Relaxed structures: Y2Sb

Films of Y2Sb were cut with (001), (100) or (101) faces. Each has the bulk's composition, and bare surfaces. The in-plane lattice was held at the bulk's, and all atoms relaxed.

The (001) surface of Y2Sb (P4/nmm), 8.4 Å film, relaxed in r2SCAN:
6
Lattice="4.4824 0 0 0 4.4824 0 0 0 18.9026" pbc="T T F"
Y 0 2.241 6.673
Sb 2.241 0 6.996
Y 0 0 9.451
Y 2.241 2.241 9.451
Sb 0 2.241 11.907
Y 2.241 0 12.23

The (001) surface of Y2Sb (P4/nmm), 8.4 Å film, relaxed in PBEsol:
6
Lattice="4.4144 0 0 0 4.4144 0 0 0 18.9026" pbc="T T F"
Y 0 2.207 6.698
Sb 2.207 0 7.035
Y 0 0 9.451
Y 2.207 2.207 9.451
Sb 0 2.207 11.868
Y 2.207 0 12.205

The (101) surface of Y2Sb (P4/nmm), 11.7 Å film, relaxed in r2SCAN:
18
Lattice="9.5662 0 0 0 4.4824 0 0 0 23.9145" pbc="T T F"
Y 7.561 0 6.806
Y 1.609 0 6.963
Sb 4.425 0 7.868
Sb 9.474 2.241 8.027
Y 6.345 2.241 8.9
Y 2.715 2.241 9.692
Y 9.128 0 10.317
Y 5.402 0 10.944
Sb 7.507 2.241 11.946
Sb 2.262 0 11.968
Y 4.367 2.241 12.971
Y 0.641 2.241 13.598
Y 7.055 0 14.223
Y 3.424 0 15.015
Sb 0.296 0 15.887
Sb 5.344 2.241 16.047
Y 8.16 2.241 16.951
Y 2.208 2.241 17.108

The (101) surface of Y2Sb (P4/nmm), 11.7 Å film, relaxed in PBEsol:
18
Lattice="9.4654 0 0 0 4.4144 0 0 0 23.9145" pbc="T T F"
Y 7.504 0 6.895
Y 1.569 0 7.013
Sb 4.364 0 7.91
Sb 9.373 2.207 8.151
Y 6.271 2.207 8.939
Y 2.694 2.207 9.707
Y 9.02 0 10.366
Y 5.342 0 10.95
Sb 2.254 0 11.953
Sb 7.412 2.207 11.961
Y 4.324 2.207 12.964
Y 0.646 2.207 13.548
Y 6.973 0 14.207
Y 3.395 0 14.976
Sb 0.293 0 15.763
Sb 5.302 2.207 16.004
Y 8.097 2.207 16.902
Y 2.162 2.207 17.019
